Relaxed structures: LiSc2NbO6

In LiSc2NbO6, one Nb atom in 4 was replaced by Ti, Mo or W. All runs used one cell of 40 atoms, in which the atoms and the lattice relaxed.

LiSc2NbO6 (R3), relaxed in r2SCAN+D3(BJ)-ATM:
{"group": "R3", "cell": {"a": 5.266, "c": 14.269}, "sites": [["Li", "3a", 0, 0, 0.9972], ["Nb", "3a", 0, 0, 0.4737], ["O", "9b", 0.0115, 0.7175, 0.3732], ["O", "9b", 0.0207, 0.3378, 0.5315], ["Sc", "3a", 0, 0, 0.2694], ["Sc", "3a", 0, 0, 0.7657]]}

Ti substituting for Nb in LiSc2NbO6 (R3), 1 in 4, spin-polarized, relaxed in HSE06:
{"group": "R3", "cell": {"a": 10.511, "c": 14.358}, "sites": [["Li", "3a", 0, 0, 0.0071], ["Li", "9b", 0.1683, 0.8283, 0.3326], ["Nb", "9b", 0.1647, 0.3337, 0.8051], ["O", "9b", 0.0008, 0.8248, 0.1966], ["O", "9b", 0.0021, 0.3258, 0.1976], ["O", "9b", 0.0081, 0.8412, 0.8623], ["O", "9b", 0.0263, 0.1863, 0.7067], ["O", "9b", 0.0268, 0.6857, 0.7059], ["O", "9b", 0.1418, 0.0035, 0.3726], ["O", "9b", 0.157, 0.4726, 0.7075], ["O", "9b", 0.1642, 0.1577, 0.5292], ["Sc", "3a", 0, 0, 0.2692], ["Sc", "3a", 0, 0, 0.7674], ["Sc", "9b", 0.0021, 0.5025, 0.2683], ["Sc", "9b", 0.1659, 0.8297, 0.1028], ["Ti", "3a", 0, 0, 0.4761]]}

Ti substituting for Nb in LiSc2NbO6 (R3), 1 in 4, spin-polarized, relaxed in PBEsol:
{"group": "R3", "cell": {"a": 10.491, "c": 14.199}, "sites": [["Li", "3a", 0, 0, 0.9965], ["Li", "9b", 0.1676, 0.832, 0.3259], ["Nb", "9b", 0.1659, 0.3346, 0.8067], ["O", "9b", 0.0032, 0.8248, 0.1994], ["O", "9b", 0.0038, 0.3252, 0.2], ["O", "9b", 0.008, 0.8435, 0.8647], ["O", "9b", 0.0254, 0.1863, 0.7068], ["O", "9b", 0.0262, 0.6859, 0.7061], ["O", "9b", 0.1439, 0.0014, 0.3735], ["O", "9b", 0.1584, 0.4734, 0.7074], ["O", "9b", 0.1661, 0.157, 0.5309], ["Sc", "3a", 0, 0, 0.2717], ["Sc", "3a", 0, 0, 0.7665], ["Sc", "9b", 0.0031, 0.5029, 0.2679], ["Sc", "9b", 0.1681, 0.8297, 0.1012], ["Ti", "3a", 0, 0, 0.4748]]}

Ti substituting for Nb in LiSc2NbO6 (R3), 1 in 4, spin-polarized, relaxed in r2SCAN:
{"group": "R3", "cell": {"a": 10.527, "c": 14.294}, "sites": [["Li", "3a", 0, 0, 0.0001], ["Li", "9b", 0.1681, 0.8305, 0.3273], ["Nb", "9b", 0.1652, 0.334, 0.8062], ["O", "9b", 0.0023, 0.8247, 0.1987], ["O", "9b", 0.0035, 0.3253, 0.1994], ["O", "9b", 0.0084, 0.8429, 0.8641], ["O", "9b", 0.0253, 0.1864, 0.7069], ["O", "9b", 0.0259, 0.6857, 0.7061], ["O", "9b", 0.1429, 0.0008, 0.3733], ["O", "9b", 0.1585, 0.474, 0.7076], ["O", "9b", 0.1651, 0.1575, 0.5302], ["Sc", "3a", 0, 0, 0.2703], ["Sc", "3a", 0, 0, 0.7665], ["Sc", "9b", 0.0021, 0.5023, 0.2683], ["Sc", "9b", 0.1667, 0.8298, 0.1015], ["Ti", "3a", 0, 0, 0.4759]]}

Ti substituting for Nb in LiSc2NbO6 (R3), 1 in 4, spin-polarized, relaxed in r2SCAN+D3(BJ)-ATM:
{"group": "R3", "cell": {"a": 10.5, "c": 14.226}, "sites": [["Li", "3a", 0, 0, 0.9978], ["Li", "9b", 0.1683, 0.8299, 0.3247], ["Nb", "9b", 0.1652, 0.334, 0.8065], ["O", "9b", 0.0029, 0.8244, 0.1993], ["O", "9b", 0.0041, 0.3251, 0.2], ["O", "9b", 0.0086, 0.8437, 0.8648], ["O", "9b", 0.0246, 0.1865, 0.707], ["O", "9b", 0.0252, 0.686, 0.7062], ["O", "9b", 0.1426, 0.0001, 0.3735], ["O", "9b", 0.159, 0.4744, 0.7076], ["O", "9b", 0.1658, 0.1569, 0.5312], ["Sc", "3a", 0, 0, 0.2703], ["Sc", "3a", 0, 0, 0.7663], ["Sc", "9b", 0.0021, 0.5023, 0.2681], ["Sc", "9b", 0.1668, 0.8298, 0.1012], ["Ti", "3a", 0, 0, 0.4764]]}

Mo substituting for Nb in LiSc2NbO6 (R3), 1 in 4, spin-polarized, relaxed in HSE06:
{"group": "R3", "cell": {"a": 10.536, "c": 14.376}, "sites": [["Li", "3a", 0, 0, 0.0073], ["Li", "9b", 0.1672, 0.8326, 0.3425], ["Mo", "3a", 0, 0, 0.4675], ["Nb", "9b", 0.1666, 0.833, 0.8057], ["O", "9b", 0.0005, 0.8261, 0.196], ["O", "9b", 0.0067, 0.8399, 0.8619], ["O", "9b", 0.0077, 0.3411, 0.8625], ["O", "9b", 0.0269, 0.6859, 0.706], ["O", "9b", 0.0271, 0.1862, 0.7062], ["O", "9b", 0.1484, 0.0057, 0.3731], ["O", "9b", 0.1591, 0.4727, 0.7063], ["O", "9b", 0.1632, 0.1574, 0.5267], ["Sc", "3a", 0, 0, 0.2704], ["Sc", "3a", 0, 0, 0.7662], ["Sc", "9b", 0.0015, 0.5006, 0.2693], ["Sc", "9b", 0.1666, 0.3337, 0.1003]]}

Mo substituting for Nb in LiSc2NbO6 (R3), 1 in 4, spin-polarized, relaxed in PBEsol:
{"group": "R3", "cell": {"a": 10.513, "c": 14.204}, "sites": [["Li", "3a", 0, 0, 0.9968], ["Li", "9b", 0.1675, 0.3352, 0.3311], ["Mo", "3a", 0, 0, 0.4676], ["Nb", "9b", 0.1667, 0.8331, 0.8071], ["O", "9b", 0.0026, 0.3249, 0.199], ["O", "9b", 0.003, 0.8253, 0.1992], ["O", "9b", 0.0074, 0.8433, 0.8648], ["O", "9b", 0.0258, 0.6858, 0.7064], ["O", "9b", 0.0262, 0.1863, 0.7065], ["O", "9b", 0.1488, 0.0038, 0.3737], ["O", "9b", 0.1602, 0.4738, 0.7068], ["O", "9b", 0.1645, 0.1563, 0.5296], ["Sc", "3a", 0, 0, 0.271], ["Sc", "3a", 0, 0, 0.7656], ["Sc", "9b", 0.0012, 0.5006, 0.2691], ["Sc", "9b", 0.1666, 0.3336, 0.1001]]}

Mo substituting for Nb in LiSc2NbO6 (R3), 1 in 4, spin-polarized, relaxed in r2SCAN:
{"group": "R3", "cell": {"a": 10.551, "c": 14.297}, "sites": [["Li", "3a", 0, 0, 0.9991], ["Li", "9b", 0.1673, 0.3348, 0.3337], ["Mo", "3a", 0, 0, 0.4686], ["Nb", "9b", 0.1666, 0.833, 0.8069], ["O", "9b", 0.0017, 0.3249, 0.1982], ["O", "9b", 0.0021, 0.8255, 0.1984], ["O", "9b", 0.0074, 0.8424, 0.8641], ["O", "9b", 0.0258, 0.6859, 0.7063], ["O", "9b", 0.026, 0.1863, 0.7065], ["O", "9b", 0.1486, 0.0042, 0.3736], ["O", "9b", 0.1603, 0.4739, 0.7067], ["O", "9b", 0.1648, 0.157, 0.5289], ["Sc", "3a", 0, 0, 0.2709], ["Sc", "3a", 0, 0, 0.7655], ["Sc", "9b", 0.0012, 0.5006, 0.2692], ["Sc", "9b", 0.1666, 0.3336, 0.0999]]}

Mo substituting for Nb in LiSc2NbO6 (R3), 1 in 4, spin-polarized, relaxed in r2SCAN+D3(BJ)-ATM:
{"group": "R3", "cell": {"a": 10.526, "c": 14.224}, "sites": [["Li", "3a", 0, 0, 0.9965], ["Li", "9b", 0.1673, 0.3348, 0.3309], ["Mo", "3a", 0, 0, 0.4689], ["Nb", "9b", 0.1667, 0.8331, 0.8072], ["O", "9b", 0.0024, 0.3245, 0.199], ["O", "9b", 0.0028, 0.8251, 0.1992], ["O", "9b", 0.0077, 0.8434, 0.8648], ["O", "9b", 0.0251, 0.6861, 0.7065], ["O", "9b", 0.0253, 0.1865, 0.7066], ["O", "9b", 0.1483, 0.0033, 0.3738], ["O", "9b", 0.1611, 0.4745, 0.7068], ["O", "9b", 0.1655, 0.1566, 0.5298], ["Sc", "3a", 0, 0, 0.2707], ["Sc", "3a", 0, 0, 0.7652], ["Sc", "9b", 0.0012, 0.5006, 0.269], ["Sc", "9b", 0.1666, 0.3336, 0.0996]]}

W substituting for Nb in LiSc2NbO6 (R3), 1 in 4, spin-polarized, relaxed in HSE06:
{"group": "R3", "cell": {"a": 10.546, "c": 14.359}, "sites": [["Li", "3a", 0, 0, 0.0068], ["Li", "9b", 0.1678, 0.8322, 0.3418], ["Nb", "9b", 0, 0.4998, 0.4724], ["O", "9b", 0.0001, 0.3254, 0.1962], ["O", "9b", 0.0002, 0.826, 0.1963], ["O", "9b", 0.0069, 0.8403, 0.862], ["O", "9b", 0.0271, 0.686, 0.7061], ["O", "9b", 0.0272, 0.1862, 0.7063], ["O", "9b", 0.1493, 0.0055, 0.3734], ["O", "9b", 0.1593, 0.4727, 0.7065], ["O", "9b", 0.1638, 0.1585, 0.5265], ["Sc", "3a", 0, 0, 0.2702], ["Sc", "3a", 0, 0, 0.7662], ["Sc", "9b", 0.0009, 0.5006, 0.7674], ["Sc", "9b", 0.0016, 0.5012, 0.2691], ["W", "3a", 0, 0, 0.4659]]}

W substituting for Nb in LiSc2NbO6 (R3), 1 in 4, spin-polarized, relaxed in PBEsol:
{"group": "R3", "cell": {"a": 10.52, "c": 14.198}, "sites": [["Li", "3a", 0, 0, 0.9965], ["Li", "9b", 0.1676, 0.3359, 0.3307], ["Nb", "9b", 0.0002, 0.5001, 0.4737], ["O", "9b", 0.0027, 0.8249, 0.1993], ["O", "9b", 0.0028, 0.3246, 0.1993], ["O", "9b", 0.0072, 0.8435, 0.8649], ["O", "9b", 0.0258, 0.6858, 0.7064], ["O", "9b", 0.0261, 0.1863, 0.7066], ["O", "9b", 0.1494, 0.0036, 0.3742], ["O", "9b", 0.1604, 0.474, 0.7069], ["O", "9b", 0.1638, 0.1564, 0.5295], ["Sc", "3a", 0, 0, 0.2706], ["Sc", "3a", 0, 0, 0.7656], ["Sc", "9b", 0.001, 0.5007, 0.269], ["Sc", "9b", 0.0012, 0.5008, 0.7671], ["W", "3a", 0, 0, 0.4656]]}

W substituting for Nb in LiSc2NbO6 (R3), 1 in 4, spin-polarized, relaxed in r2SCAN:
{"group": "R3", "cell": {"a": 10.559, "c": 14.282}, "sites": [["Li", "3a", 0, 0, 0.9986], ["Li", "9b", 0.1675, 0.3355, 0.3334], ["Nb", "9b", 0, 0.4999, 0.4736], ["O", "9b", 0.0018, 0.8252, 0.1986], ["O", "9b", 0.0019, 0.3247, 0.1985], ["O", "9b", 0.0074, 0.8426, 0.8641], ["O", "9b", 0.0259, 0.686, 0.7063], ["O", "9b", 0.026, 0.1863, 0.7066], ["O", "9b", 0.1493, 0.0039, 0.3742], ["O", "9b", 0.1605, 0.474, 0.7068], ["O", "9b", 0.1643, 0.1573, 0.5284], ["Sc", "3a", 0, 0, 0.2708], ["Sc", "3a", 0, 0, 0.7655], ["Sc", "9b", 0.001, 0.5007, 0.7669], ["Sc", "9b", 0.0014, 0.501, 0.269], ["W", "3a", 0, 0, 0.4665]]}

W substituting for Nb in LiSc2NbO6 (R3), 1 in 4, spin-polarized, relaxed in r2SCAN+D3(BJ)-ATM:
{"group": "R3", "cell": {"a": 10.534, "c": 14.209}, "sites": [["Li", "3a", 0, 0, 0.996], ["Li", "9b", 0.1674, 0.3355, 0.3306], ["Nb", "9b", 0.0001, 0.4999, 0.4739], ["O", "9b", 0.0024, 0.8248, 0.1994], ["O", "9b", 0.0025, 0.3243, 0.1993], ["O", "9b", 0.0078, 0.8437, 0.8649], ["O", "9b", 0.0252, 0.6862, 0.7064], ["O", "9b", 0.0254, 0.1865, 0.7067], ["O", "9b", 0.1491, 0.0029, 0.3744], ["O", "9b", 0.1613, 0.4746, 0.7069], ["O", "9b", 0.165, 0.1569, 0.5293], ["Sc", "3a", 0, 0, 0.2707], ["Sc", "3a", 0, 0, 0.7652], ["Sc", "9b", 0.001, 0.5007, 0.7667], ["Sc", "9b", 0.0013, 0.501, 0.2688], ["W", "3a", 0, 0, 0.4669]]}
